Relaxed structures: TaW2N3

A uniaxial stress strained TaW2N3 along [0001]. Positive strain is tensile. The atoms and the rest of the lattice relaxed, so that the only stress is the imposed one.

TaW2N3 (P-6m2), -1% uniaxial strain along [0001], relaxed in PBEsol (VASP):
{"group": "P-6m2", "cell": {"a": 2.885, "c": 17.043}, "sites": [["N", "1e", "2/3", "1/3", 0], ["N", "1f", "2/3", "1/3", 0.5], ["N", "2i", "2/3", "1/3", 0.1679], ["N", "2i", "2/3", "1/3", 0.3314], ["Ta", "2g", 0, 0, 0.0842], ["W", "2g", 0, 0, 0.2513], ["W", "2g", 0, 0, 0.417]]}

TaW2N3 (P-6m2), +1% uniaxial strain along [0001], relaxed in PBEsol (VASP):
{"group": "P-6m2", "cell": {"a": 2.87, "c": 17.387}, "sites": [["N", "1e", "2/3", "1/3", 0], ["N", "1f", "2/3", "1/3", 0.5], ["N", "2i", "2/3", "1/3", 0.1676], ["N", "2i", "2/3", "1/3", 0.3307], ["Ta", "2g", 0, 0, 0.084], ["W", "2g", 0, 0, 0.2508], ["W", "2g", 0, 0, 0.417]]}

TaW2N3 (P-6m2), +2% uniaxial strain along [0001], relaxed in PBEsol (VASP):
{"group": "P-6m2", "cell": {"a": 2.863, "c": 17.559}, "sites": [["N", "1e", "2/3", "1/3", 0], ["N", "1f", "2/3", "1/3", 0.5], ["N", "2i", "2/3", "1/3", 0.1676], ["N", "2i", "2/3", "1/3", 0.3304], ["Ta", "2g", 0, 0, 0.0838], ["W", "2g", 0, 0, 0.2505], ["W", "2g", 0, 0, 0.4169]]}

TaW2N3 (P-6m2), +2% uniaxial strain along [0001], other dimensions held, relaxed in PBEsol (VASP):
{"group": "P-6m2", "cell": {"a": 2.877, "c": 17.559}, "sites": [["N", "1e", "2/3", "1/3", 0], ["N", "1f", "2/3", "1/3", 0.5], ["N", "2i", "2/3", "1/3", 0.1675], ["N", "2i", "2/3", "1/3", 0.3303], ["Ta", "2g", 0, 0, 0.0839], ["W", "2g", 0, 0, 0.2506], ["W", "2g", 0, 0, 0.417]]}
